Relaxed structures: Ag3SeF2

One point defect at a time was put into Ag3SeF2: Se vacancy; He interstitial. The perfect cell has 30 atoms. Its lattice was held, and the atoms relaxed.

Ag3SeF2 (Immm), relaxed in PBEsol:
{"group": "Immm", "cell": {"a": 3.368, "b": 5.154, "c": 11.295}, "sites": [["Ag", "2a", 0, 0, 0], ["Ag", "4i", 0, 0, 0.3258], ["F", "4j", 0, 0.5, 0.3132], ["Se", "2d", 0, 0.5, 0]]}

A neutral Se vacancy in Ag3SeF2 (Immm), 30-atom cell, relaxed in PBEsol:
{"group": "C2/m", "cell": {"a": 11.342, "b": 11.295, "c": 8.481, "beta": 115.55}, "sites": [["Ag", "2b", 0, 0.5, 0], ["Ag", "4g", 0, 0.1772, 0], ["Ag", "4i", 0.1102, 0, 0.3845], ["Ag", "4i", 0.156, 0.5, 0.7476], ["Ag", "8j", 0.0882, 0.3743, 0.4187], ["Ag", "8j", 0.1885, 0.1778, 0.7944], ["F", "4h", 0, 0.2237, 0.5], ["F", "8j", 0.0905, 0.3185, 0.8951], ["F", "8j", 0.2226, 0.1703, 0.2889], ["Se", "4i", 0.0955, 0, 0.9026], ["Se", "4i", 0.2145, 0.5, 0.2963]]}

A neutral Se vacancy in Ag3SeF2 (Immm), 30-atom cell, relaxed in r2SCAN:
{"group": "C2/m", "cell": {"a": 11.583, "b": 11.149, "c": 8.652, "beta": 115.87}, "sites": [["Ag", "2b", 0, 0.5, 0], ["Ag", "4g", 0, 0.1791, 0], ["Ag", "4i", 0.1035, 0, 0.3855], ["Ag", "4i", 0.1531, 0.5, 0.7464], ["Ag", "8j", 0.0894, 0.3635, 0.417], ["Ag", "8j", 0.1947, 0.179, 0.7982], ["F", "4h", 0, 0.2163, 0.5], ["F", "8j", 0.0929, 0.3213, 0.8953], ["F", "8j", 0.2231, 0.1657, 0.2927], ["Se", "4i", 0.0974, 0, 0.9036], ["Se", "4i", 0.2093, 0.5, 0.3036]]}

A neutral He interstitial in Ag3SeF2 (Immm), 30-atom cell, relaxed in PBEsol:
31
Lattice="5.0518 2.577 -5.6474 5.0518 2.577 5.6474 6.7357 -5.1539 0" pbc="T T T"
Ag 12.159 -2.24 -5.063
Ag 10.29 0.126 -3.703
Ag 6.925 -0.155 -3.624
F 10.3 -2.517 -3.538
F 6.85 2.323 -3.285
Ag 8.251 -2.623 -2.414
F 5.217 -0.113 -2.119
F 8.615 0.066 -2.15
F 11.816 0.052 -2.105
Ag 5.127 2.599 -1.821
Ag 8.422 2.564 -1.63
Se 9.797 -2.241 -0.384
Se 6.673 -2.371 -0.239
Ag 3.309 0.284 -0.104
Ag 6.476 0.228 0.033
Ag 13.205 0.241 -0.009
Ag 10.168 0.302 0.014
Se 3.537 -2.343 0.085
Se 10.331 2.855 0.076
Se 6.716 2.797 0.24
Ag 4.532 2.104 1.563
Ag 8.343 -2.55 1.758
F 8.304 -0.055 1.928
Ag 8.645 2.62 1.915
F 11.466 -0.611 2.045
F 5.057 0.058 2.474
F 7.229 2.565 3.548
F 9.57 -2.685 3.578
Ag 9.925 -0.158 3.598
He 11.772 -2.519 3.824
Ag 6.928 0.098 3.751
